Computed properties of CsLiS (P63/mmc)

This crystal was modelled from KLiS (P63/mmc) by replacing K by Cs.

Structure relaxed by PBEsol in the program GPAW. Also run on that structure: G0W0@PBE (VASP). Relaxed separately: the machine-learned potential PET-OMAD-S+D3(BJ) and r2SCAN (GPAW).

Computing times, on virtual CPUs of a shared server
Method | k-points | One run
PBEsol (GPAW) | 7×7×3 | 76 s on 2 CPUs
r2SCAN (GPAW) | 7×7×3 | 2.3 min on 2 CPUs
r2SCANh (VASP) | 4×4×2 | not given
G0W0@PBE (VASP) | 3×3×1 | not given
PET-OMAD-S+D3(BJ) | n/a | under 1 s on 1 CPU
One run is the wall time to compute the 6-atom cell from scratch, at fixed geometry with those k-points, plus any analysis of its bands, orbitals and charges, which differs between methods.

The G0W0@PBE k-mesh misses a band edge, which was reached by a step of 0.28 eV along the PBEsol bands. The formation energy's elemental references include the S8 molecule.

Property | PBEsol | G0W0@PBE | PET-OMAD-S+D3(BJ) | r2SCAN
Band gap (eV) | 2.31 | 3.92 | n/a | 2.75
Formation energy (eV/atom) | −1.165 | n/a | −1.310 | n/a
Volume per atom (Å³) | 26.98 | n/a | 25.00 | 27.94
Bulk modulus (GPa) | 26 | n/a | 28 | 26
Harmonic-mean electron mass (m_e) | 0.331 | n/a | n/a | n/a
Shear modulus (GPa) | 17 | n/a | 19 | 17
Debye temperature from elasticity (K) | 243 | n/a | 249 | 245
Highest TO phonon at Γ (cm⁻¹) | 355 | n/a | 397 | n/a

In PBEsol the gap is direct; the valence edge is mainly S p; the conduction edge is mainly Cs s and S s.

At 0 K, PBEsol finds no imaginary vibration at the zone centre.

The crystal is hexagonal (P63/mmc). Its primitive cell in fractional coordinates:
a, b, c = 4.258, 4.258, 10.312 Å; α, β, γ = 90°, 90°, 120°
Li 0.6667 0.3333 0.25
Li 0.3333 0.6667 0.75
S 0.3333 0.6667 0.25
S 0.6667 0.3333 0.75
Cs 0 0 0.5
Cs 0 0 0